Triclinic LiMgBO3 from first principles

LiMgBO3 was derived from LiCdBO3 (P-1) by replacing Cd by Mg.

Structure relaxed by r2SCAN in our DFT code. Also run on that structure: the hybrid HSE06 (VASP). Relaxed separately: PBEsol (our DFT code).

Computing times, on virtual CPUs of a shared AMD EPYC server
Method | k-points | One run
r2SCAN (our DFT code) | 6×6×5 | 59 s on 1 CPU
PBEsol (our DFT code) | 6×6×5 | 39 s on 1 CPU
r2SCAN+D3(BJ)-ATM (our DFT code) | 6×6×5 | 34 s on 1 CPU
HSE06 (VASP) | 3×3×3 | not given
RPA@r2SCAN (VASP) | n/a | not given
HSE06+BSE (VASP) | 6×5×5 | not given
One run is the wall time to compute the 12-atom cell from scratch, at fixed geometry with those k-points, plus any analysis of its bands, orbitals and charges, which differs between methods. The time of a method with +BSE in its name includes its semilocal bands and screening, but not the run whose gap it borrows. The RPA's time for a cell covers about twenty starts of its program, on the primitive cell and several k-meshes, which count as one run.

Property | r2SCAN | HSE06 | PBEsol
Band gap (eV) | 5.52 | 6.66 | 4.70
Formation energy (eV/atom) | −2.710 | n/a | −2.555
Volume per atom (Å³) | 9.49 | n/a | 9.53
Mean static permittivity | 6.1 | n/a | 6.4
Bulk modulus (GPa) | n/a | n/a | 95
Harmonic-mean electron mass (m_e) | 0.524 | n/a | 0.518

In r2SCAN the gap is indirect; the valence edge is mainly O p; the conduction edge is mainly Li s, O s and Mg s. Excitons were added by the Bethe-Salpeter equation (HSE06+BSE, in VASP), on PBEsol bands moved rigidly to the gap of HSE06. In tests, such excitons' binding energies lay up to 35% above those of published calculations. The ions are held still. In a polar crystal their screening weakens the real binding, at times severalfold if it is well under 1 eV. The equation's k-mesh and limited bands can put its refractive index 5% off, or 10% near the absorption edge. HSE06's gap is often 1 to 3 eV too narrow in a wide-gap crystal, and about 1 eV in a thin film, which puts the excitons too low by as much, and an index up to 15% too high. In HSE06+BSE, the lowest direct exciton's binding energy is 0.98 eV and the mean refractive index at 589 nm is 1.71. The binding energy counts from the smallest direct gap, and that exciton is dark or weak.

At 0 K, r2SCAN finds no imaginary vibration at the zone centre. The RPA's numerical error is about 5 meV per atom in a crystal with a clear gap and 15 in one without, or at times three times that, so it doesn't resolve smaller differences. In RPA@r2SCAN (VASP), at the r2SCAN geometry, this crystal's formation energy from the elements is −2.774 eV/atom.

The crystal is triclinic, P-1 (No. 2), with a = 5.052 Å, b = 5.134 Å, c = 5.752 Å, α = 91.6°, β = 114.0°, γ = 119.3°. Its sites are Li 2i (0.047, 0.616, 0.814); B 2i (0.316, 0.085, 0.243); O 2i (0.125, 0.134, 0.335), 2i (0.272, 0.799, 0.206), 2i (0.534, 0.320, 0.172); Mg 2i (0.338, 0.242, 0.745). Li has 4 O at 1.90 to 2.00 Å; Mg has 5 O at 1.99 to 2.18 Å; B has 3 O at 1.37 to 1.39 Å.